Relaxed structures: Sn4S5Se3

A uniaxial stress strained Sn4S5Se3 along [1-100]. Positive strain is tensile. Indices refer to the conventional cell of the ordered crystal (R3m). On the cubic axes of the simpler crystal in which S and Se aren't told apart, [1-100] is of the type <211>. The atoms and the rest of the lattice relaxed, so that the only stress is the imposed one.

Sn4S5Se3 (R3m), relaxed in r2SCAN (VASP):
{"group": "R3m", "cell": {"a": 7.493, "c": 18.526}, "sites": [["S", "3a", 0, 0, 0.1308], ["S", "3a", 0, 0, 0.6182], ["S", "9b", 0.0134, 0.5067, 0.126], ["Se", "9b", 0.0074, 0.5037, 0.6252], ["Sn", "3a", 0, 0, 0.3765], ["Sn", "9b", 0.1685, 0.337, 0.207]]}

Sn4S5Se3 (R3m), relaxed in PBEsol (VASP):
{"group": "R3m", "cell": {"a": 7.428, "c": 18.383}, "sites": [["S", "3a", 0, 0, 0.3804], ["S", "3a", 0, 0, 0.8706], ["S", "9b", 0.1716, 0.3432, 0.2079], ["Se", "9b", 0.173, 0.3459, 0.7076], ["Sn", "3a", 0, 0, 0.6237], ["Sn", "9b", 0.0037, 0.5019, 0.1263]]}

Sn4S5Se3 (R3m), -0.75% uniaxial strain along [1-100], relaxed in r2SCAN (VASP):
{"group": "Cm", "cell": {"a": 12.88, "b": 7.511, "c": 7.538, "beta": 124.9}, "sites": [["S", "2a", 0.1188, 0.5, 0.8548], ["S", "2a", 0.1205, 0.5, 0.379], ["S", "2a", 0.1301, 0, 0.3921], ["S", "4b", 0.3784, 0.2395, 0.3773], ["Se", "2a", 0.1204, 0, 0.8746], ["Se", "4b", 0.378, 0.255, 0.8764], ["Sn", "2a", 0.3753, 0, 0.6208], ["Sn", "2a", 0.3766, 0, 0.1294], ["Sn", "4b", 0.1227, 0.2528, 0.6209]]}

Sn4S5Se3 (R3m), -0.75% uniaxial strain along [1-100], relaxed in PBEsol (VASP):
{"group": "Cm", "cell": {"a": 12.769, "b": 7.446, "c": 7.477, "beta": 124.87}, "sites": [["S", "2a", 0.1202, 0.5, 0.859], ["S", "2a", 0.1219, 0.5, 0.3777], ["S", "2a", 0.1287, 0, 0.388], ["S", "4b", 0.377, 0.2421, 0.3758], ["Se", "2a", 0.1182, 0, 0.876], ["Se", "4b", 0.3799, 0.2589, 0.878], ["Sn", "2a", 0.3754, 0, 0.6209], ["Sn", "2a", 0.3764, 0, 0.1289], ["Sn", "4b", 0.1227, 0.2528, 0.621]]}

Sn4S5Se3 (R3m), -0.75% uniaxial strain along [1-100], relaxed in LDA (CP2K):
{"group": "Cm", "cell": {"a": 12.633, "b": 7.366, "c": 7.393, "beta": 124.9}, "sites": [["S", "2a", 0.121, 0.5, 0.8616], ["S", "2a", 0.1227, 0.5, 0.3768], ["S", "2a", 0.1278, 0, 0.3853], ["S", "4b", 0.3762, 0.2437, 0.375], ["Se", "2a", 0.118, 0, 0.8766], ["Se", "4b", 0.3803, 0.2595, 0.8787], ["Sn", "2a", 0.3754, 0, 0.6212], ["Sn", "2a", 0.3763, 0, 0.1286], ["Sn", "4b", 0.1229, 0.2526, 0.6213]]}

Sn4S5Se3 (R3m), -1.5% uniaxial strain along [1-100], relaxed in r2SCAN (VASP):
{"group": "Cm", "cell": {"a": 12.783, "b": 7.53, "c": 7.536, "beta": 124.8}, "sites": [["S", "2a", 0.1193, 0.5, 0.8549], ["S", "2a", 0.1218, 0.5, 0.3802], ["S", "2a", 0.1294, 0, 0.3919], ["S", "4b", 0.3775, 0.239, 0.3767], ["Se", "2a", 0.1193, 0, 0.8733], ["Se", "4b", 0.379, 0.2544, 0.8772], ["Sn", "2a", 0.3751, 0, 0.6207], ["Sn", "2a", 0.3766, 0, 0.1295], ["Sn", "4b", 0.1227, 0.2528, 0.6209]]}

Sn4S5Se3 (R3m), -1.5% uniaxial strain along [1-100], relaxed in PBEsol (VASP):
{"group": "Cm", "cell": {"a": 12.672, "b": 7.465, "c": 7.476, "beta": 124.76}, "sites": [["S", "2a", 0.1208, 0.5, 0.8591], ["S", "2a", 0.1232, 0.5, 0.379], ["S", "2a", 0.128, 0, 0.3878], ["S", "4b", 0.376, 0.2415, 0.3751], ["Se", "2a", 0.1169, 0, 0.8746], ["Se", "4b", 0.3809, 0.2582, 0.8789], ["Sn", "2a", 0.3752, 0, 0.6208], ["Sn", "2a", 0.3764, 0, 0.129], ["Sn", "4b", 0.1227, 0.2529, 0.6209]]}

Sn4S5Se3 (R3m), -1.5% uniaxial strain along [1-100], relaxed in LDA (CP2K):
{"group": "Cm", "cell": {"a": 12.538, "b": 7.385, "c": 7.391, "beta": 124.8}, "sites": [["S", "2a", 0.1216, 0.5, 0.8616], ["S", "2a", 0.1241, 0.5, 0.3782], ["S", "2a", 0.1271, 0, 0.3851], ["S", "4b", 0.3752, 0.2431, 0.3743], ["Se", "2a", 0.1166, 0, 0.8751], ["Se", "4b", 0.3814, 0.2588, 0.8796], ["Sn", "2a", 0.3752, 0, 0.6212], ["Sn", "2a", 0.3763, 0, 0.1287], ["Sn", "4b", 0.1229, 0.2527, 0.6212]]}

Sn4S5Se3 (R3m), -2.25% uniaxial strain along [1-100], relaxed in r2SCAN (VASP):
{"group": "Cm", "cell": {"a": 12.686, "b": 7.55, "c": 7.534, "beta": 124.7}, "sites": [["S", "2a", 0.12, 0.5, 0.8549], ["S", "2a", 0.123, 0.5, 0.3814], ["S", "2a", 0.1287, 0, 0.3916], ["S", "4b", 0.3766, 0.2384, 0.3761], ["Se", "2a", 0.1181, 0, 0.872], ["Se", "4b", 0.3799, 0.2538, 0.878], ["Sn", "2a", 0.375, 0, 0.6207], ["Sn", "2a", 0.3767, 0, 0.1296], ["Sn", "4b", 0.1227, 0.2529, 0.6209]]}

Sn4S5Se3 (R3m), -2.25% uniaxial strain along [1-100], relaxed in PBEsol (VASP):
{"group": "Cm", "cell": {"a": 12.576, "b": 7.487, "c": 7.474, "beta": 124.66}, "sites": [["S", "2a", 0.1215, 0.5, 0.8592], ["S", "2a", 0.1246, 0.5, 0.3804], ["S", "2a", 0.1271, 0, 0.3875], ["S", "4b", 0.375, 0.2408, 0.3744], ["Se", "2a", 0.1156, 0, 0.873], ["Se", "4b", 0.3821, 0.2574, 0.8798], ["Sn", "2a", 0.3751, 0, 0.6207], ["Sn", "2a", 0.3765, 0, 0.1291], ["Sn", "4b", 0.1227, 0.2529, 0.6209]]}

Sn4S5Se3 (R3m), -2.25% uniaxial strain along [1-100], relaxed in LDA (CP2K):
{"group": "Cm", "cell": {"a": 12.442, "b": 7.407, "c": 7.391, "beta": 124.71}, "sites": [["S", "2a", 0.1223, 0.5, 0.8616], ["S", "2a", 0.1255, 0.5, 0.3796], ["S", "2a", 0.1263, 0, 0.3848], ["S", "4b", 0.3741, 0.2423, 0.3736], ["Se", "2a", 0.1152, 0, 0.8734], ["Se", "4b", 0.3825, 0.258, 0.8805], ["Sn", "2a", 0.3751, 0, 0.6211], ["Sn", "2a", 0.3764, 0, 0.1288], ["Sn", "4b", 0.1229, 0.2527, 0.6212]]}

Sn4S5Se3 (R3m), -2.25% uniaxial strain along [1-100], other dimensions held, relaxed in r2SCAN (VASP):
{"group": "Cm", "cell": {"a": 12.686, "b": 7.493, "c": 7.484, "beta": 124.4}, "sites": [["S", "2a", 0.1193, 0.5, 0.8563], ["S", "2a", 0.1225, 0.5, 0.3789], ["S", "2a", 0.1293, 0, 0.3902], ["S", "4b", 0.3772, 0.2404, 0.3767], ["Se", "2a", 0.1189, 0, 0.8749], ["Se", "4b", 0.3792, 0.2559, 0.8772], ["Sn", "2a", 0.375, 0, 0.6207], ["Sn", "2a", 0.3767, 0, 0.1295], ["Sn", "4b", 0.1227, 0.2528, 0.6208]]}

Sn4S5Se3 (R3m), -2.25% uniaxial strain along [1-100], other dimensions held, relaxed in PBEsol (VASP):
{"group": "Cm", "cell": {"a": 12.576, "b": 7.428, "c": 7.424, "beta": 124.38}, "sites": [["S", "2a", 0.1208, 0.5, 0.8606], ["S", "2a", 0.1239, 0.5, 0.3776], ["S", "2a", 0.1277, 0, 0.3859], ["S", "4b", 0.3757, 0.243, 0.375], ["Se", "2a", 0.1165, 0, 0.8763], ["Se", "4b", 0.3813, 0.2598, 0.879], ["Sn", "2a", 0.3751, 0, 0.6208], ["Sn", "2a", 0.3765, 0, 0.1289], ["Sn", "4b", 0.1227, 0.2528, 0.6209]]}

Sn4S5Se3 (R3m), -2.25% uniaxial strain along [1-100], other dimensions held, relaxed in LDA (CP2K):
{"group": "Cm", "cell": {"a": 12.442, "b": 7.349, "c": 7.341, "beta": 124.4}, "sites": [["S", "2a", 0.1216, 0.5, 0.863], ["S", "2a", 0.1249, 0.5, 0.3769], ["S", "2a", 0.127, 0, 0.3835], ["S", "4b", 0.3749, 0.2446, 0.3743], ["Se", "2a", 0.1164, 0, 0.877], ["Se", "4b", 0.3816, 0.2604, 0.8795], ["Sn", "2a", 0.3751, 0, 0.6211], ["Sn", "2a", 0.3765, 0, 0.1286], ["Sn", "4b", 0.1229, 0.2526, 0.6212]]}
